Relaxed structures: PtSi

In PtSi, one Si atom in 16 was replaced by Al or As. All runs used one cell of 32 atoms, in which the atoms and the lattice relaxed.

Al substituting for Si in PtSi (Pnma), 1 in 16, relaxed in PBE:
32
Lattice="-5.6514 0 -6.0054 5.665 0 -6.0182 5.6582 -7.2466 -0.0064" pbc="T T T"
Pt 0.028 -0.904 -10.867
Pt 2.878 -4.531 -10.195
Si 6.707 -6.341 -9.545
Si 1.009 -2.715 -9.501
Si 4.65 -4.547 -8.513
Si -1.009 -0.888 -8.507
Pt 2.793 -6.341 -7.879
Pt 8.484 -6.341 -7.87
Pt 2.803 -2.743 -7.833
Pt 5.678 -6.341 -7.215
Pt -0.026 -2.72 -7.183
Pt 5.633 -2.715 -7.189
Si 1.84 -4.554 -6.486
Si 7.486 -4.528 -6.526
Si -3.818 -0.881 -6.48
Si 1.827 -0.907 -6.52
Al 3.847 -6.341 -5.481
Si 9.514 -6.341 -5.529
Si -1.806 -2.709 -5.515
Si 3.852 -2.726 -5.521
Pt 0.021 -4.531 -4.856
Pt 5.71 -4.514 -4.861
Pt 0.052 -0.921 -4.854
Pt 2.871 -0.904 -4.184
Pt 2.834 -4.456 -4.139
Pt -2.825 -0.979 -4.133
Si 6.66 -6.341 -3.532
Si 1.002 -2.72 -3.489
Si 4.649 -4.523 -2.536
Si -1.01 -0.912 -2.53
Pt 2.796 -2.692 -1.821
Pt 5.618 -6.341 -1.19

As substituting for Si in PtSi (Pnma), 1 in 16, relaxed in PBE:
32
Lattice="-5.6733 0 -5.9913 5.6845 0 -6.0019 5.6789 -7.3069 -0.0053" pbc="T T T"
Pt 0.029 -0.898 -10.832
Pt 2.902 -4.584 -10.164
Si 6.718 -6.394 -9.506
Si 1.036 -2.72 -9.486
Si 4.672 -4.574 -8.494
Si -1.007 -0.906 -8.488
Pt 2.751 -6.394 -7.867
Pt 8.507 -6.394 -7.848
Pt 2.822 -2.781 -7.808
Pt 5.7 -6.394 -7.22
Pt -0.023 -2.75 -7.169
Pt 5.656 -2.73 -7.174
Si 1.79 -4.564 -6.504
Si 7.538 -4.553 -6.509
Si -3.888 -0.917 -6.499
Si 1.86 -0.927 -6.504
As 3.858 -6.394 -5.485
Si 9.539 -6.394 -5.514
Si -1.809 -2.746 -5.487
Si 3.87 -2.734 -5.492
Pt 0.023 -4.583 -4.835
Pt 5.757 -4.508 -4.832
Pt 0.078 -0.972 -4.827
Pt 2.897 -0.896 -4.168
Pt 2.825 -4.459 -4.111
Pt -2.854 -1.022 -4.106
Si 6.675 -6.394 -3.534
Si 1.031 -2.76 -3.49
Si 4.662 -4.56 -2.517
Si -1.017 -0.92 -2.512
Pt 2.816 -2.699 -1.811
Pt 5.626 -6.394 -1.182
